Relaxed structures: In2AlAs2Sb

Films of In2AlAs2Sb with (010) faces were cut to different thicknesses. Each has the bulk's composition, and bare surfaces. Indices refer to the conventional cell of the ordered crystal (Imm2). On the tetragonal axes of the simpler crystal in which Al and In aren't told apart, (010) is of the type {100}. The in-plane lattice was held at the bulk's, and all atoms relaxed.

The (010) surface of In2AlAs2Sb (Imm2), 4.3 Å film, relaxed in PBEsol (VASP):
12
Lattice="4.3022 0 0 0 18.2914 0 0 0 15.1587" pbc="T T F"
Sb 2.151 9.339 5.462
As 2.151 3.033 6.439
In 0 10.429 6.823
As 2.151 15.789 6.877
In 0 4.285 7.249
Al 2.151 7.426 7.26
In 2.151 13.431 7.91
Al 0 16.572 7.899
In 2.151 1.283 8.335
As 0 6.644 8.282
As 0 12.178 8.72
Sb 0 0.194 9.697

The (010) surface of In2AlAs2Sb (Imm2), 6.5 Å film, relaxed in PBEsol (VASP):
18
Lattice="4.3022 0 0 0 18.2914 0 0 0 17.3174" pbc="T T F"
As 2.151 3.108 6.245
Sb 2.151 8.926 6.181
As 2.151 15.269 6.281
In 0 4.451 6.901
In 0 10.473 6.932
Al 0 16.394 6.917
Sb 0 0.121 8.659
In 2.151 1.946 8.659
As 0 6.431 8.659
Al 2.151 7.805 8.659
As 0 12.461 8.659
In 2.151 14.043 8.659
In 0 4.451 10.416
In 0 10.473 10.385
Al 0 16.394 10.4
As 2.151 15.269 11.037
As 2.151 3.108 11.072
Sb 2.151 8.926 11.136

The (010) surface of In2AlAs2Sb (Imm2), 8.6 Å film, relaxed in PBEsol (VASP):
24
Lattice="4.3022 0 0 0 18.2914 0 0 0 19.4761" pbc="T T F"
As 2.151 3.183 6.162
Sb 2.151 8.954 6.194
As 2.151 15.207 6.237
Al 0 16.29 6.94
In 0 4.417 7.017
In 0 10.379 7.179
In 2.151 1.783 8.4
Al 2.151 7.69 8.551
In 2.151 13.922 8.557
Sb 0 0.016 8.654
As 0 6.369 8.753
As 0 12.393 8.821
As 2.151 3.247 10.655
As 2.151 15.515 10.723
Sb 2.151 9.162 10.822
In 0 4.777 10.919
Al 0 16.836 10.925
In 0 10.929 11.076
In 2.151 1.234 12.297
Al 2.151 7.144 12.536
In 2.151 13.562 12.459
As 0 6.061 13.239
As 0 12.328 13.314
Sb 0 18.1 13.282
